Relaxed structures: CdZnSeTe

In CdZnSeTe, one Zn atom in 7 was replaced by Ga, Ag or Bi. All runs used one cell of 28 atoms, in which the atoms and the lattice relaxed.

Ga substituting for Zn in CdZnSeTe (R3m), 1 in 7, spin-polarized, relaxed in LDA:
{"group": "R3", "cell": {"a": 11.255, "c": 20.964}, "sites": [["Cd", "3a", 0, 0, 0.5787], ["Cd", "9b", 0.0479, 0.8082, 0.245], ["Cd", "9b", 0.1421, 0.4264, 0.5786], ["Ga", "3a", 0, 0, 0.062], ["Se", "3a", 0, 0, 0.7019], ["Se", "9b", 0.044, 0.8073, 0.3685], ["Se", "9b", 0.1335, 0.4159, 0.702], ["Te", "3a", 0, 0, 0.1899], ["Te", "9b", 0.0481, 0.8109, 0.857], ["Te", "9b", 0.1438, 0.4291, 0.1893], ["Zn", "9b", 0.0436, 0.81, 0.7332], ["Zn", "9b", 0.1429, 0.434, 0.0657]]}

Ag substituting for Zn in CdZnSeTe (R3m), 1 in 7, relaxed in LDA:
{"group": "R3", "cell": {"a": 11.089, "c": 21.267}, "sites": [["Ag", "3a", 0, 0, 0.9388], ["Cd", "3a", 0, 0, 0.4198], ["Cd", "9b", 0.0497, 0.2434, 0.0866], ["Cd", "9b", 0.1442, 0.7115, 0.418], ["Se", "3a", 0, 0, 0.2985], ["Se", "9b", 0.0501, 0.2504, 0.9665], ["Se", "9b", 0.1382, 0.7095, 0.2971], ["Te", "3a", 0, 0, 0.8111], ["Te", "9b", 0.0528, 0.2397, 0.479], ["Te", "9b", 0.144, 0.7149, 0.8108], ["Zn", "9b", 0.041, 0.236, 0.6019], ["Zn", "9b", 0.1462, 0.7165, 0.934]]}

Bi substituting for Zn in CdZnSeTe (R3m), 1 in 7, relaxed in LDA:
{"group": "R3", "cell": {"a": 11.336, "c": 20.989}, "sites": [["Bi", "3a", 0, 0, 0.0367], ["Cd", "3a", 0, 0, 0.5807], ["Cd", "9b", 0.0461, 0.8128, 0.245], ["Cd", "9b", 0.138, 0.4218, 0.578], ["Se", "3a", 0, 0, 0.7041], ["Se", "9b", 0.0419, 0.8059, 0.3689], ["Se", "9b", 0.1121, 0.3891, 0.7012], ["Te", "3a", 0, 0, 0.1866], ["Te", "9b", 0.0474, 0.8106, 0.8599], ["Te", "9b", 0.1483, 0.4296, 0.1902], ["Zn", "9b", 0.037, 0.809, 0.7366], ["Zn", "9b", 0.1471, 0.4424, 0.0674]]}
